Relaxed structures: SiGe2C

A uniaxial stress strained SiGe2C along [100]. Positive strain is tensile. Indices refer to the conventional cell of the ordered crystal (P-4m2). The atoms and the rest of the lattice relaxed, so that the only stress is the imposed one.

SiGe2C (P-4m2), +0.5% uniaxial strain along [100], relaxed in PBEsol (GPAW):
{"group": "Pmm2", "cell": {"a": 3.562, "b": 3.584, "c": 5.153}, "sites": [["C", "1d", 0.5, 0.5, 0.5002], ["Ge", "1b", 0, 0.5, 0.29], ["Ge", "1c", 0.5, 0, 0.7092], ["Si", "1a", 0, 0, 0.0006]]}

SiGe2C (P-4m2), +1% uniaxial strain along [100], relaxed in PBEsol (GPAW):
{"group": "Pmm2", "cell": {"a": 3.559, "b": 3.602, "c": 5.145}, "sites": [["C", "1d", 0.5, 0.5, 0.5004], ["Ge", "1b", 0, 0.5, 0.2896], ["Ge", "1c", 0.5, 0, 0.7088], ["Si", "1a", 0, 0, 0.0012]]}

SiGe2C (P-4m2), +1.5% uniaxial strain along [100], relaxed in PBEsol (GPAW):
{"group": "Pmm2", "cell": {"a": 3.556, "b": 3.62, "c": 5.138}, "sites": [["C", "1d", 0.5, 0.5, 0.5006], ["Ge", "1b", 0, 0.5, 0.2892], ["Ge", "1c", 0.5, 0, 0.7084], ["Si", "1a", 0, 0, 0.0019]]}

SiGe2C (P-4m2), +1.5% uniaxial strain along [100], other dimensions held, relaxed in PBEsol (GPAW):
{"group": "Pmm2", "cell": {"a": 3.567, "b": 3.62, "c": 5.156}, "sites": [["C", "1d", 0.5, 0.5, 0.5004], ["Ge", "1b", 0, 0.5, 0.2892], ["Ge", "1c", 0.5, 0, 0.7088], ["Si", "1a", 0, 0, 0.0015]]}
